Crystal record: Mo4Si3Ge (R3)

This crystal was derived from Cr4Si3Ge (R3; itself made from CrSi by substitution) by replacing Cr by Mo.

We optimised the atoms and lattice with plane-wave PBEsol in Quantum ESPRESSO, keeping the symmetry. For comparison we relaxed it with the machine-learned potential PET-OMat-S.

Computing times, on virtual CPUs of a shared server
Method | k-points | One run
PBEsol (Quantum ESPRESSO) | 8×8×8 | 2.5 min on 6 CPUs
r2SCAN (VASP) | 8×8×8 | not given
PET-OMat-S | n/a | under 1 s on 1 CPU
One run is the wall time to compute the 8-atom cell from scratch, at fixed geometry with those k-points, plus any analysis of its bands, orbitals and charges, which differs between methods.

The density of states is a broadened average over interpolated bands, and can be 20% or more from the value at the Fermi level itself.

{"space_group": "R3 (No. 146, hexagonal axes)", "abc_angstrom": [6.854, 6.854, 8.473], "angles": [90, 90, 120], "sites": [["Si", "9b", 0.0658, 0.4361, 0.2824], ["Mo", "3a", 0, 0, 0.8576], ["Mo", "9b", 0.3206, 0.4099, 0.0481], ["Ge", "3a", 0, 0, 0.1509]]}

Property | Method and value
Formation energy (eV/atom) | PBEsol gives −0.362, PET-OMat-S gives −0.291
Volume per atom (Å³) | PBEsol gives 14.36, PET-OMat-S gives 14.77
Bulk modulus (GPa) | PET-OMat-S gives 195
Density of states at E_F (states/eV per atom) | PBEsol gives 0.66

It has no band gap in PBEsol, and the states at the Fermi level are mainly Mo d.

At 0 K, PET-OMat-S finds no imaginary vibration in a supercell of 64 atoms.